Relaxed structures: MgCd2HgS4

In MgCd2HgS4, one S atom in 16 was replaced by P, As or Br. All runs used one cell of 32 atoms, in which the atoms and the lattice relaxed.

MgCd2HgS4 (I-42m), relaxed in PBEsol0:
{"group": "I-42m", "cell": {"a": 5.763, "c": 11.581}, "sites": [["Cd", "4d", 0, 0.5, 0.25], ["Hg", "2b", 0, 0, 0.5], ["Mg", "2a", 0, 0, 0], ["S", "8i", 0.2427, 0.2427, 0.877]]}

P substituting for S in MgCd2HgS4 (I-42m), 1 in 16, spin-polarized, relaxed in r2SCAN:
32
Lattice="5.765 5.765 0 -5.8032 5.8032 0.0066 0.0126 -5.7775 11.8751" pbc="T T T"
Mg 0.001 -0.001 0.025
Hg -2.87 2.87 0.05
S -1.413 7.178 1.416
S -1.379 1.379 1.498
S -4.392 4.392 1.451
S 1.391 4.374 1.455
Cd -2.894 5.8 2.947
Cd -0.035 8.659 2.947
Cd 0.033 2.875 2.993
Cd 2.89 5.732 2.993
S -1.486 4.308 4.446
S 1.457 7.251 4.446
S 1.52 1.457 4.477
S 4.308 4.245 4.477
Mg -2.973 2.973 5.847
Mg 2.887 2.878 5.937
Hg -0.184 0.184 6.009
Hg -0.029 5.793 5.961
S 1.462 -1.462 7.343
S 4.28 1.485 7.397
P -1.569 1.569 7.436
S 1.481 4.284 7.42
Cd 0.032 -2.88 8.884
Cd 2.88 -0.032 8.884
Cd -2.867 0.018 8.962
Cd -0.018 2.867 8.962
S -1.381 -1.422 10.43
S -4.42 1.408 10.428
S 1.422 1.381 10.43
S -1.408 4.42 10.428
Mg 0.011 -0.011 11.873
Hg -2.913 2.913 11.859

P substituting for S in MgCd2HgS4 (I-42m), 1 in 16, spin-polarized, relaxed in PBEsol:
32
Lattice="5.7211 5.7211 0 -5.7558 5.7558 0.0077 0.0096 -5.7308 11.8015" pbc="T T T"
Mg -0.001 0.001 0.028
Hg -2.849 2.849 0.045
S -1.411 7.132 1.414
S -1.38 1.38 1.498
S -4.346 4.346 1.452
S 1.39 4.331 1.455
Cd -2.868 5.754 2.93
Cd -0.033 8.589 2.93
Cd 0.032 2.854 2.976
Cd 2.867 5.689 2.976
S 1.499 1.437 4.444
S 4.284 4.223 4.444
S -1.462 4.286 4.414
S 1.435 7.183 4.414
Mg -2.946 2.946 5.813
Mg 2.861 2.86 5.904
Hg -0.021 5.743 5.929
Hg -0.167 0.167 5.964
S 1.441 -1.441 7.307
P -1.547 1.547 7.39
S 4.255 1.466 7.357
S 1.46 4.261 7.388
Cd 0.028 -2.856 8.829
Cd 2.856 -0.028 8.829
Cd -2.843 0.024 8.902
Cd -0.024 2.843 8.902
S -1.383 -1.418 10.357
S -4.377 1.405 10.357
S 1.418 1.383 10.357
S -1.405 4.377 10.357
Hg 2.863 -2.863 11.777
Mg 0.009 -0.009 11.799

P substituting for S in MgCd2HgS4 (I-42m), 1 in 16, spin-polarized, relaxed in HSE06 (doubtful):
32
Lattice="5.7798 5.7798 0 -5.8173 5.8173 -0.0004 0.0193 -5.7991 11.8602" pbc="T T T"
Mg 0 0 0.02
Hg -2.882 2.882 0.043
Mg -0.002 5.782 0
S -4.401 4.401 1.441
S -1.421 7.201 1.411
S -1.389 1.389 1.482
S 1.396 4.384 1.451
Cd -2.905 5.817 2.939
Cd -0.037 8.685 2.939
Cd 0.026 2.884 2.982
Cd 2.896 5.754 2.982
S -1.487 4.326 4.436
S 1.454 7.267 4.436
S 1.515 1.467 4.467
S 4.313 4.265 4.467
Mg -2.976 2.976 5.824
Mg 2.896 2.883 5.919
Hg -0.022 5.802 5.945
Hg -0.142 0.142 5.988
S 1.477 -1.477 7.341
S 4.298 1.482 7.379
P -1.558 1.558 7.395
S 1.487 4.293 7.403
Cd 0.033 -2.9 8.87
Cd 2.9 -0.033 8.87
Cd -2.873 0.001 8.973
Cd -0.001 2.873 8.973
S -1.374 -1.437 10.421
S -4.418 1.415 10.413
S 1.437 1.374 10.421
S -1.415 4.418 10.413
Hg 2.903 -2.903 11.852

P substituting for S in MgCd2HgS4 (I-42m), 1 in 16, spin-polarized, relaxed in PBEsol0 (doubtful):
32
Lattice="5.7074 5.7074 0 -5.7475 5.7475 0.0021 0.018 -5.7255 11.753" pbc="T T T"
Mg 0.001 -0.001 0.022
Hg -2.845 2.845 0.045
Mg -0.003 5.71 0.001
S -4.341 4.341 1.435
S 1.384 4.323 1.444
S -1.412 7.12 1.402
S -1.377 1.377 1.478
Cd -2.868 5.745 2.914
Cd -0.037 8.576 2.914
Cd 0.027 2.847 2.958
Cd 2.86 5.68 2.958
S 1.492 1.437 4.425
S 4.27 4.216 4.425
S -1.461 4.279 4.393
S 1.428 7.169 4.393
Mg -2.945 2.945 5.772
Hg -0.143 0.143 5.93
Mg 2.858 2.85 5.869
Hg -0.024 5.732 5.897
S 1.446 -1.446 7.276
P -1.54 1.54 7.335
S 4.248 1.459 7.317
S 1.459 4.248 7.345
Cd 0.031 -2.859 8.791
Cd 2.859 -0.031 8.791
Cd -2.84 0.007 8.891
Cd -0.007 2.84 8.891
S -1.366 -1.422 10.322
S -4.364 1.406 10.315
S 1.422 1.366 10.322
S -1.406 4.364 10.315
Hg 2.865 -2.865 11.741

As substituting for S in MgCd2HgS4 (I-42m), 1 in 16, spin-polarized, relaxed in r2SCAN:
32
Lattice="5.7751 5.7751 0 -5.8139 5.8139 -0.0021 0.0214 -5.7965 11.912" pbc="T T T"
Mg -0.003 0.003 0.043
Hg -2.862 2.862 0.075
S -4.398 4.398 1.448
S -1.418 7.193 1.383
S -1.376 1.376 1.526
S 1.391 4.384 1.457
Cd -2.892 5.824 2.925
Cd -0.049 8.668 2.925
Cd 0.041 2.884 3.005
Cd 2.891 5.734 3.005
S -1.485 4.337 4.434
S 1.438 7.26 4.434
S 1.539 1.465 4.476
S 4.31 4.236 4.476
Mg -3.014 3.014 5.791
Hg -0.134 0.134 5.99
Mg 2.896 2.879 5.95
Hg -0.029 5.804 5.978
S 1.48 -1.48 7.377
S 4.288 1.487 7.419
As -1.588 1.588 7.449
S 1.486 4.29 7.437
Cd 0.039 -2.902 8.911
Cd 2.902 -0.039 8.911
Cd -2.89 -0.033 9.038
Cd 0.033 2.89 9.038
S -1.369 -1.454 10.474
S -4.434 1.403 10.466
S 1.454 1.369 10.474
S -1.403 4.434 10.466
Hg 2.894 -2.894 11.882
Mg 0.025 -0.025 11.901

As substituting for S in MgCd2HgS4 (I-42m), 1 in 16, spin-polarized, relaxed in PBEsol:
32
Lattice="5.7284 5.7284 0 -5.7664 5.7664 -0.0008 0.0197 -5.7481 11.8427" pbc="T T T"
Mg -0.004 0.004 0.048
Hg -2.84 2.84 0.069
S -1.417 7.146 1.381
S -1.377 1.377 1.527
S 1.389 4.34 1.458
S -4.351 4.351 1.451
Cd -2.866 5.777 2.909
Cd -0.049 8.594 2.909
Cd 0.04 2.861 2.99
Cd 2.867 5.689 2.99
S 1.518 1.444 4.444
S 4.285 4.21 4.444
S -1.46 4.314 4.404
S 1.414 7.188 4.404
Mg -2.992 2.992 5.754
Hg -0.117 0.117 5.945
Mg 2.869 2.86 5.921
Hg -0.026 5.754 5.948
S 1.458 -1.458 7.344
S 4.262 1.466 7.382
As -1.569 1.569 7.402
S 1.462 4.267 7.407
Cd 0.036 -2.878 8.86
Cd 2.878 -0.036 8.86
Cd -2.866 -0.026 8.984
Cd 0.026 2.866 8.984
S -1.369 -1.45 10.405
S -4.391 1.402 10.4
S 1.45 1.369 10.405
S -1.402 4.391 10.4
Hg 2.867 -2.867 11.812
Mg 0.023 -0.023 11.831

As substituting for S in MgCd2HgS4 (I-42m), 1 in 16, spin-polarized, relaxed in HSE06 (doubtful):
32
Lattice="5.7906 5.7906 0 -5.8291 5.8291 -0.0059 0.0252 -5.8158 11.8925" pbc="T T T"
Mg -0.004 0.004 0.039
Hg -2.876 2.876 0.065
S -4.408 4.408 1.44
S -1.425 7.215 1.382
S -1.389 1.389 1.509
S 1.398 4.393 1.454
Cd -2.904 5.841 2.92
Cd -0.05 8.695 2.92
Cd 0.032 2.893 2.994
Cd 2.898 5.758 2.994
S -1.487 4.354 4.427
S 1.436 7.277 4.427
S 1.534 1.473 4.464
S 4.317 4.256 4.464
Mg -3.024 3.024 5.771
Mg 2.906 2.885 5.932
Hg -0.099 0.099 5.971
Hg -0.02 5.81 5.966
S 1.489 -1.489 7.369
S 4.308 1.482 7.398
As -1.581 1.581 7.407
S 1.493 4.297 7.421
Cd 0.037 -2.917 8.893
Cd 2.917 -0.037 8.893
Cd -2.901 -0.043 9.043
Cd 0.043 2.901 9.043
S -1.366 -1.464 10.461
S -4.436 1.414 10.451
S 1.464 1.366 10.461
S -1.414 4.436 10.451
Hg 2.908 -2.908 11.876
Mg 0.029 -0.029 11.885

As substituting for S in MgCd2HgS4 (I-42m), 1 in 16, spin-polarized, relaxed in PBEsol0 (doubtful):
32
Lattice="5.7172 5.7172 0 -5.7588 5.7588 -0.0035 0.0243 -5.7415 11.7833" pbc="T T T"
Mg -0.004 0.004 0.043
Hg -2.839 2.839 0.067
S -4.347 4.347 1.434
S 1.386 4.332 1.446
S -1.417 7.134 1.371
S -1.377 1.377 1.505
Cd -2.867 5.769 2.894
Cd -0.052 8.584 2.894
Cd 0.033 2.857 2.971
Cd 2.861 5.684 2.971
S 1.511 1.444 4.421
S 4.273 4.206 4.421
S -1.46 4.309 4.383
S 1.409 7.177 4.383
Mg -2.991 2.991 5.718
Hg -0.1 0.1 5.912
Mg 2.867 2.85 5.883
Hg -0.021 5.738 5.916
S 1.459 -1.459 7.304
S 4.259 1.459 7.335
As -1.564 1.564 7.344
S 1.465 4.252 7.362
Cd 0.036 -2.878 8.812
Cd 2.878 -0.036 8.812
Cd -2.867 -0.035 8.959
Cd 0.035 2.867 8.959
S -1.358 -1.45 10.36
S -4.381 1.405 10.351
S 1.45 1.358 10.36
S -1.405 4.381 10.351
Hg 2.868 -2.868 11.763
Mg 0.027 -0.027 11.776

Br substituting for S in MgCd2HgS4 (I-42m), 1 in 16, relaxed in r2SCAN:
32
Lattice="5.8822 5.8822 0 -5.883 5.883 -0.0003 0.0007 -5.8828 11.7711" pbc="T T T"
Mg -0.025 0.025 0.041
Hg -2.936 2.936 0.079
Hg 2.926 2.956 0.057
S 1.388 4.494 1.434
S -1.403 7.285 1.402
S -1.419 1.419 1.492
S -4.485 4.485 1.456
Cd -0.007 2.977 2.935
Cd -2.92 5.903 2.899
Cd 2.906 5.889 2.935
Cd -0.021 8.802 2.899
S 1.586 1.6 4.386
S 4.282 4.296 4.386
S -1.546 4.371 4.428
S 1.511 7.428 4.428
Hg 0.299 -0.299 5.476
Mg -3.015 3.015 5.82
Hg -0.048 5.93 5.846
Mg 2.942 2.94 5.925
S 4.347 1.535 7.346
S 1.501 4.381 7.312
S 1.549 -1.549 7.377
Br -1.521 1.521 7.362
Cd -0.008 -2.957 8.828
Cd 2.957 0.008 8.828
Cd -3.104 -0.154 9.02
Cd 0.154 3.104 9.02
S -1.407 -1.443 10.338
S 1.443 1.407 10.338
S -4.497 1.434 10.366
S -1.434 4.497 10.366
Mg 0 0 11.74

Br substituting for S in MgCd2HgS4 (I-42m), 1 in 16, relaxed in PBEsol:
32
Lattice="5.8303 5.8303 0 -5.8347 5.8347 0.0007 0.0015 -5.8317 11.7058" pbc="T T T"
Mg -0.023 0.023 0.036
Hg 2.903 2.927 0.05
Hg -2.914 2.914 0.065
S -4.436 4.436 1.449
S 1.392 4.438 1.441
S -1.407 7.237 1.411
S -1.419 1.419 1.48
Cd -0.014 2.946 2.917
Cd -2.903 5.85 2.885
Cd 2.885 5.844 2.917
Cd -0.019 8.733 2.885
S 1.546 1.561 4.362
S -1.521 4.346 4.395
S 4.27 4.284 4.362
S 1.484 7.351 4.395
Hg 0.286 -0.286 5.497
Mg -2.991 2.991 5.78
Hg -0.044 5.874 5.818
Mg 2.919 2.911 5.885
S 1.522 -1.522 7.341
Br -1.491 1.491 7.317
S 4.322 1.508 7.306
S 1.479 4.352 7.27
Cd -0.016 -2.932 8.781
Cd 2.932 0.016 8.781
Cd -3.078 -0.148 8.965
Cd 0.148 3.078 8.965
S -1.404 -1.437 10.277
S -4.449 1.44 10.299
S 1.437 1.404 10.277
S -1.44 4.449 10.299
Mg 0.001 -0.001 11.691

Br substituting for S in MgCd2HgS4 (I-42m), 1 in 16, relaxed in HSE06:
32
Lattice="5.8842 5.8842 0 -5.8907 5.8907 0.0011 0.0021 -5.8863 11.7899" pbc="T T T"
Mg -0.024 0.024 0.043
Hg 2.926 2.958 0.037
Hg -2.939 2.939 0.067
S 1.401 4.483 1.443
S -1.419 7.303 1.405
S -1.428 1.428 1.486
S -4.482 4.482 1.451
Cd -0.012 2.973 2.94
Cd -2.927 5.908 2.9
Cd 2.911 5.897 2.94
Cd -0.023 8.811 2.9
S 1.557 1.567 4.407
S 4.317 4.327 4.407
S -1.538 4.388 4.437
S 1.497 7.422 4.437
Hg 0.289 -0.289 5.547
Mg -3.03 3.03 5.804
Mg 2.946 2.938 5.919
Hg -0.041 5.925 5.872
S 4.355 1.529 7.346
S 1.504 4.38 7.323
S 1.545 -1.545 7.379
Br -1.539 1.539 7.362
Cd -0.015 -2.96 8.844
Cd 2.96 0.015 8.844
Cd -3.105 -0.152 9.036
Cd 0.152 3.105 9.036
S -1.41 -1.442 10.358
S -4.5 1.44 10.38
S 1.442 1.41 10.358
S -1.44 4.5 10.38
Mg 0.002 -0.002 11.777
